Crystal record: Ba3CoCrO6 (R-3c)

The starting structure is that of Sr3Co2O6 (R-3c), with the Co on one of its sites replaced by Cr, and Sr replaced by Ba.

Method
VASP relaxed the atoms and the lattice in PBE+U, with PBE PAW potentials (O, Cr_pv, Co, Ba_sv_GW), a 520 eV cutoff, Gaussian smearing of 0.05 eV, U = 3.7 eV on Cr d, U = 3.32 eV on Co d and 3×3×3 k-points along the computed cell's own vectors. r2SCAN was run once at that geometry, with no U, from the same starting spins. Its potential for Cr has the 3p shell in the core. The spins are collinear and spin–orbit coupling is left out, so no moment has an orbital part. An atom's moment is the part within a sphere round it, so the atoms' moments needn't add up to the cell's. In a test, such moments on V to Ni lay typically 0.2 to 0.4 μB from measured ordered moments. In a test, a search of spin orders like the one below ended with antiparallel spins for three in four known antiferromagnets, and with parallel ones for seven in eight ferromagnets.

Computing times, on virtual CPUs of a shared Intel Xeon server
Method | k-points | Work | Runs | Total CPU time
PBE+U (VASP) | 3×3×3 | 1 cell of 22 atoms, relaxed | 8 | 3.3 h
r2SCAN (VASP) | 3×3×3 | 1 cell of 22 atoms, fixed geometry | 1 | 24 min
A total includes any relaxation, mostly from another method's geometry, and further runs for band edges, spin states, other properties or references, whose cells and meshes can differ.

The PBE+U formation energy is against the pure elements, each relaxed by the same method but with no U on Cr or Co. It includes the fitted corrections of Wang et al. (2021) that the Materials Project uses: −0.687 eV for each O, −1.999 eV for each Cr and −1.638 eV for each Co. In a test on known compounds, such values lay typically 0.05 eV per atom from measured enthalpies, and over 0.18 in one case of ten. It doesn't show whether the crystal is stable against other compounds.

Structure
The crystal is trigonal (R-3c). Its 22-atom cell in extended XYZ format, in Å:
22
Lattice="5.0598 2.9213 3.6446 -5.0598 2.9213 3.6446 0 -5.8426 3.6446" pbc="T T T"
O -3.567 -3.14 6.012
O -0.935 4.659 6.012
O 4.503 -1.519 6.012
O 0.557 1.402 4.19
O 0.935 -1.183 4.19
O -1.493 -0.218 4.19
O 3.567 3.14 4.922
O 0.935 -4.659 4.922
O -4.503 1.519 4.922
O -0.557 -1.402 6.744
O -0.935 1.183 6.744
O 1.493 0.218 6.744
Cr 0 0 8.2
Cr 0 0 2.733
Co 0 0 0
Co 0 0 5.467
Ba -1.334 -2.921 4.556
Ba -1.863 2.616 4.556
Ba 3.197 0.305 4.556
Ba 1.863 -2.616 6.378
Ba -3.197 -0.305 6.378
Ba 1.334 2.921 6.378

Spin moments in μB, in the same order of atoms:
PBE+U: −0.02 −0.02 −0.02 −0.02 −0.02 −0.02 −0.02 −0.02 −0.02 −0.02 −0.02 −0.02 2.95 2.95 0.02 0.02 0.00 0.00 0.00 0.00 0.00 0.00
r2SCAN: 0.00 0.00 0.00 0.00 0.00 0.00 0.00 0.00 0.00 0.00 0.00 0.00 2.86 2.86 0.02 0.02 0.00 0.00 0.00 0.00 0.00 0.00

Results
Net spin moment of the 22-atom cell: PBE+U gives 6.00 μB, r2SCAN gives 6.00 μB
Formation energy: PBE+U gives −2.489 eV/atom
Volume: PBE+U gives 14.69 Å³ per atom

In PBE+U the state given has parallel spins, and a gap at the computed k-points. Its spins started with sizes of 4 μB on Cr and 0.6 μB on Co. The crystal was first relaxed from a start with parallel spins, and one other pattern of signs was then tried at that geometry. The first state is the one given. The other had antiparallel spins that cancel, and lay within 1 meV per atom of Cr of it, above or below. So small a difference leaves the true order open. The same was done from high starting moments on Co, which ended 58 meV per atom higher, with up to 3.0 μB on Co. The relaxation kept the symmetry of the atoms and their starting spins. Any distortions of under 0.02 Å were then averaged out.